Rb2Cr2Ni2O7 (P-31m)

The starting structure is that of K2Mg2Si2O7 (P-31m), with Si replaced by Cr, K replaced by Rb, and Mg replaced by Ni.

VASP relaxed the atoms and the lattice in PBE+U, with PBE PAW potentials (O, Cr_pv, Ni_pv, Rb_sv), a 520 eV cutoff, Gaussian smearing of 0.05 eV, U = 3.7 eV on Cr d, U = 6.2 eV on Ni d and 5×5×3 k-points along the computed cell's own vectors. r2SCAN was run once at that geometry, with no U, from the same starting spins. Its potential for Cr has the 3p shell in the core. The spins are collinear and spin–orbit coupling is left out, so no moment has an orbital part. An atom's moment is the part within a sphere round it, so the atoms' moments needn't add up to the cell's. In a test, such moments on V to Ni lay typically 0.2 to 0.4 μB from measured ordered moments. In a test, a search of spin orders like the one below ended with antiparallel spins for three in four known antiferromagnets, and with parallel ones for seven in eight ferromagnets.

Computing times, on virtual CPUs of a shared server
Method | k-points | Work | Runs | Total CPU time
PBE+U (VASP) | 5×5×3 | 1 cell of 13 atoms, relaxed | 14 | 5.2 h
r2SCAN (VASP) | 5×5×3 | 1 cell of 13 atoms, fixed geometry | 1 | 16 min
A total includes any relaxation, mostly from another method's geometry, and further runs for band edges, spin states, other properties or references, whose cells and meshes can differ.

The PBE+U formation energy is against the pure elements, each relaxed by the same method but with no U on Cr or Ni. It includes the fitted corrections of Wang et al. (2021) that the Materials Project uses: −0.687 eV for each O, −1.999 eV for each Cr and −2.541 eV for each Ni. In a test on known compounds, such values lay typically 0.05 eV per atom from measured enthalpies, and over 0.18 in one case of ten. It doesn't show whether the crystal is stable against other compounds.

Net spin moment of the 13-atom cell: PBE+U gives 0.00 μB, r2SCAN gives 0.00 μB
Formation energy: PBE+U gives −1.661 eV/atom
Volume: PBE+U gives 13.09 Å³ per atom

In PBE+U the state given has antiparallel spins that cancel, and a gap at the computed k-points. Its spins started with sizes of 4 μB on Cr and 3 μB on Ni. The crystal was first relaxed from a start with parallel spins, and two other patterns of signs were then tried at that geometry. The lower lay 14 meV per atom of Cr or Ni below the first state, so it was relaxed in its turn and is the one given. The first had parallel spins, with a net moment of 8.00 μB for this cell. An order that wasn't tried may lie lower. The relaxation kept the symmetry of the atoms and their starting spins. Any distortions of under 0.02 Å were then averaged out.

The crystal is trigonal (P-31m). Its 13-atom cell in fractional coordinates:
a, b, c = 5.311, 5.311, 6.967 Å; α, β, γ = 90°, 90°, 120°
O 0 0 0.5
O 0.6707 0 0.1692
O 0.3293 0.3293 0.1692
O 0 0.6707 0.1692
O 0.3293 0 0.8308
O 0.6707 0.6707 0.8308
O 0 0.3293 0.8308
Cr 0 0 0.7692
Cr 0 0 0.2308
Ni 0.6667 0.3333 0
Ni 0.3333 0.6667 0
Rb 0.3333 0.6667 0.5
Rb 0.6667 0.3333 0.5

Spin moments in μB, in the same order of atoms:
PBE+U: 0.00 0.02 0.02 0.02 −0.02 −0.02 −0.02 1.98 −1.98 1.78 −1.78 0.00 0.00
r2SCAN: 0.00 0.00 0.00 0.00 0.00 0.00 0.00 1.84 −1.84 1.65 −1.65 0.00 0.00